Relaxed structures: Ag2ZnSiO4

Films of Ag2ZnSiO4 with (100) faces were cut to different thicknesses. Each has the bulk's composition, and bare surfaces. Indices refer to the conventional cell of the ordered crystal (I-4). The in-plane lattice was held at the bulk's, and all atoms relaxed.

The (100) surface of Ag2ZnSiO4 (I-4), 4.9 Å film, relaxed in r2SCAN (VASP):
16
Lattice="8.2868 0 0 0 4.9988 0 0 0 17.6872" pbc="T T F"
Ag 4.816 2.533 6.77
O 6.673 3.79 6.919
O 4.621 0.409 7.064
Ag 2.857 4.389 7.499
Zn 7.986 2.682 7.698
Si 6.009 4.965 7.837
O 7.076 1.121 8.107
O 1.396 3.148 8.356
O 5.539 4.35 9.331
O 2.932 1.379 9.58
Si 1.866 2.533 9.851
Zn 3.842 4.816 9.989
Ag 7 3.109 10.188
O 0.478 2.091 10.623
O 2.53 3.709 10.768
Ag 0.673 4.965 10.917

The (100) surface of Ag2ZnSiO4 (I-4), 4.9 Å film, relaxed in PBEsol (VASP):
16
Lattice="8.3604 0 0 0 4.9459 0 0 0 17.6872" pbc="T T F"
Ag 4.909 2.483 6.796
O 6.71 3.738 6.906
O 4.637 0.395 7.089
Ag 2.917 4.287 7.502
Zn 8.042 2.669 7.721
Si 6.046 4.906 7.857
O 7.135 1.104 8.122
O 1.405 3.122 8.319
O 5.586 4.297 9.368
O 2.955 1.369 9.565
Si 1.866 2.513 9.83
Zn 3.862 4.75 9.966
Ag 7.098 3.132 10.185
O 0.457 2.078 10.598
O 2.53 3.68 10.782
Ag 0.729 4.936 10.891

The (100) surface of Ag2ZnSiO4 (I-4), 7.4 Å film, relaxed in r2SCAN (VASP):
24
Lattice="8.2868 0 0 0 4.9988 0 0 0 20.1605" pbc="T T F"
O 6.951 3.784 6.727
O 4.76 0.439 6.756
Ag 4.53 2.454 7.524
Si 6.091 4.889 7.529
Ag 2.781 4.618 7.635
Zn 7.97 2.68 7.819
O 7.144 1.005 8.162
O 1.174 3.25 8.897
O 5.42 4.14 8.872
O 2.983 1.371 9.33
Zn 4.143 0 10.08
Ag 8.125 0 10.08
Si 2.085 2.499 10.08
Ag 6.199 2.499 10.08
O 2.983 3.628 10.83
O 5.42 0.859 11.289
O 1.174 1.749 11.264
O 7.144 3.994 11.999
Zn 7.97 2.319 12.342
Ag 2.781 0.381 12.525
Si 6.091 0.11 12.632
Ag 4.53 2.545 12.637
O 6.951 1.215 13.434
O 4.76 4.56 13.405

The (100) surface of Ag2ZnSiO4 (I-4), 7.4 Å film, relaxed in PBEsol (VASP):
24
Lattice="8.3604 0 0 0 4.9459 0 0 0 20.1605" pbc="T T F"
O 6.986 3.739 6.716
O 4.775 0.458 6.798
Si 6.123 4.829 7.553
Ag 4.609 2.385 7.707
Ag 2.847 4.51 7.665
Zn 8.027 2.68 7.828
O 7.22 0.982 8.193
O 1.177 3.243 8.882
O 5.457 4.069 8.91
O 2.972 1.342 9.312
Zn 4.152 0 10.08
Ag 8.169 0 10.08
Si 2.076 2.473 10.08
Ag 6.444 2.473 10.08
O 2.972 3.604 10.848
O 5.457 0.877 11.25
O 1.177 1.703 11.278
O 7.22 3.964 11.967
Zn 8.027 2.266 12.333
Ag 2.847 0.436 12.495
Ag 4.609 2.561 12.453
Si 6.123 0.117 12.608
O 6.986 1.207 13.444
O 4.775 4.488 13.362

The (100) surface of Ag2ZnSiO4 (I-4), 9.9 Å film, relaxed in r2SCAN (VASP):
32
Lattice="8.2868 0 0 0 4.9988 0 0 0 22.6338" pbc="T T F"
O 4.756 0.4 6.887
O 6.898 3.794 6.852
Ag 4.599 2.526 7.379
Ag 2.853 4.618 7.626
Si 6.075 4.889 7.707
Zn 8.004 2.67 7.831
O 7.099 1.068 8.264
O 1.349 3.286 8.62
O 5.507 4.169 9.097
O 3.178 1.456 9.338
Si 2.109 2.531 9.903
Ag 8.127 4.856 10.086
Zn 4.159 0.021 10.21
Ag 6.053 2.239 10.223
O 0.956 1.805 10.819
O 2.86 3.681 10.796
O 5.099 0.694 11.815
O 7.004 3.818 11.837
Ag 1.909 0.26 12.411
Zn 0.016 2.479 12.424
Ag 3.984 2.642 12.548
Si 6.252 4.967 12.731
O 7.321 1.044 13.296
O 1.364 3.329 13.537
O 5.492 4.212 14.014
O 2.955 1.431 14.37
Zn 3.861 4.828 14.802
Si 1.931 2.609 14.927
Ag 6.997 2.88 15.008
Ag 0.456 4.972 15.254
O 0.612 2.1 15.747
O 2.754 3.704 15.782

The (100) surface of Ag2ZnSiO4 (I-4), 9.9 Å film, relaxed in PBEsol (VASP):
32
Lattice="8.3604 0 0 0 4.9459 0 0 0 22.6338" pbc="T T F"
O 7.019 3.826 6.826
O 4.798 0.468 6.91
Ag 2.925 4.526 7.608
Si 6.135 4.864 7.699
Ag 4.666 2.436 7.786
Zn 8.052 2.696 7.867
O 7.163 1.084 8.34
O 1.356 3.294 8.636
O 5.547 4.098 9.084
O 3.083 1.354 9.336
Si 2.082 2.495 9.922
Ag 8.207 4.787 10.07
Zn 4.184 0.005 10.181
Ag 6.206 2.193 10.294
O 0.91 1.788 10.846
O 2.909 3.599 10.827
O 5.09 0.684 11.788
O 7.089 3.819 11.807
Ag 2.026 0.28 12.34
Zn 0.004 2.468 12.453
Ag 4.027 2.632 12.563
Si 6.263 4.924 12.712
O 7.264 1.119 13.298
O 1.367 3.321 13.549
O 5.536 4.125 13.997
O 2.982 1.389 14.294
Ag 0.485 0.037 14.848
Zn 3.872 4.722 14.767
Si 1.955 2.554 14.935
Ag 7.105 2.893 15.026
O 0.617 2.005 15.724
O 2.839 3.592 15.808

The (100) surface of Ag2ZnSiO4 (I-4), 12.4 Å film, relaxed in r2SCAN (VASP):
40
Lattice="8.2868 0 0 0 4.9988 0 0 0 25.1071" pbc="T T F"
O 4.731 0.427 6.812
O 6.904 3.807 6.77
Ag 4.552 2.5 7.471
Ag 2.819 4.629 7.602
Si 6.062 4.9 7.605
Zn 7.979 2.697 7.795
O 7.105 1.059 8.173
O 1.3 3.291 8.68
O 5.451 4.166 8.978
O 3.108 1.47 9.352
Si 2.07 2.547 9.967
Ag 8.224 4.964 9.961
Zn 4.141 0.03 10.131
Ag 6.22 2.388 10.148
O 2.852 3.712 10.832
O 0.994 1.83 10.971
O 5.302 0.8 11.513
O 7.233 3.916 11.784
Ag 1.997 0 12.554
Si 6.281 0 12.554
Zn 0.061 2.499 12.554
Ag 4.021 2.499 12.554
O 7.233 1.083 13.323
O 5.302 4.199 13.594
O 0.994 3.168 14.136
O 2.852 1.286 14.275
Ag 6.22 2.611 14.959
Zn 4.141 4.969 14.976
Ag 8.224 0.035 15.146
Si 2.07 2.452 15.14
O 3.108 3.529 15.755
O 5.451 0.833 16.129
O 1.3 1.708 16.427
O 7.105 3.94 16.935
Zn 7.979 2.302 17.312
Si 6.062 0.099 17.502
Ag 2.819 0.369 17.505
Ag 4.552 2.499 17.636
O 6.904 1.192 18.337
O 4.731 4.572 18.295

The (100) surface of Ag2ZnSiO4 (I-4), 12.4 Å film, relaxed in PBEsol (VASP):
40
Lattice="8.3604 0 0 0 4.9459 0 0 0 25.1071" pbc="T T F"
O 6.95 3.784 6.777
O 4.773 0.5 6.875
Ag 2.914 4.547 7.623
Si 6.113 4.869 7.644
Ag 4.657 2.44 7.792
Zn 8.046 2.721 7.826
O 7.217 1.046 8.227
O 1.332 3.305 8.659
O 5.5 4.133 9.037
O 3.065 1.419 9.377
Si 2.041 2.529 9.975
Ag 8.281 4.849 9.989
Ag 6.457 2.317 10.14
Zn 4.157 0.038 10.165
O 0.917 1.82 10.946
O 2.844 3.675 10.872
O 5.316 0.842 11.524
O 7.254 3.867 11.767
Ag 2.098 0 12.554
Si 6.29 0 12.554
Zn 0.042 2.473 12.554
Ag 4.009 2.473 12.554
O 7.254 1.078 13.34
O 5.316 4.104 13.584
O 2.844 1.27 14.235
O 0.917 3.126 14.161
Zn 4.157 4.908 14.942
Ag 6.457 2.628 14.967
Ag 8.281 0.097 15.118
Si 2.041 2.417 15.132
O 3.065 3.527 15.73
O 5.5 0.813 16.07
O 1.332 1.641 16.448
O 7.217 3.9 16.88
Zn 8.046 2.225 17.281
Ag 4.657 2.506 17.315
Si 6.113 0.077 17.463
Ag 2.914 0.399 17.484
O 4.773 4.446 18.233
O 6.95 1.162 18.33
